Crystal record: TaW2N3 (R32)

TaW2N3 was built from NbW2N3 (R32; itself made from WN by substitution) by replacing Nb by Ta.

PBEsol: plane-wave DFT (VASP), gave the structure
MACE-MPA-0: machine-learned potential, relaxed for itself
LDA: plane-wave DFT (Quantum ESPRESSO), relaxed for itself

Computing times, on virtual CPUs of a shared server
Method | k-points | One run
PBEsol (VASP) | 11×11×11 | not given
LDA (Quantum ESPRESSO) | 11×11×11 | 1.8 min on 4 CPUs
rSCAN (VASP) | 11×11×11 | not given
MACE-MPA-0 | n/a | under 1 s on 1 CPU
One run is the wall time to compute the 6-atom cell from scratch, at fixed geometry with those k-points, plus any analysis of its bands, orbitals and charges, which differs between methods.

The density of states is a broadened average over interpolated bands, and can be 20% or more from the value at the Fermi level itself.

The crystal is trigonal (R32). Its primitive cell in extended XYZ format, in Å:
6
Lattice="2.4915 1.4385 2.8666 -2.4915 1.4385 2.8666 0 -2.877 2.8666" pbc="T T T"
N -0.829 -1.44 2.867
N -0.833 1.438 2.867
N 1.662 0.002 2.867
Ta 0 0 4.3
W 0 0 1.441
W 0 0 7.159

Property | Method and value
Formation energy (eV/atom) | PBEsol gives −0.655, MACE-MPA-0 gives −0.527, LDA gives −0.873
Volume per atom (Å³) | PBEsol gives 10.27, MACE-MPA-0 gives 10.15, LDA gives 10.09
Bulk modulus (GPa) | MACE-MPA-0 gives 444
Density of states at E_F (states/eV per atom) | PBEsol gives 0.46, LDA gives 0.45

It has no band gap in PBEsol, and the states at the Fermi level are mainly W d.

At 0 K, MACE-MPA-0 finds no imaginary vibration in a supercell of 48 atoms.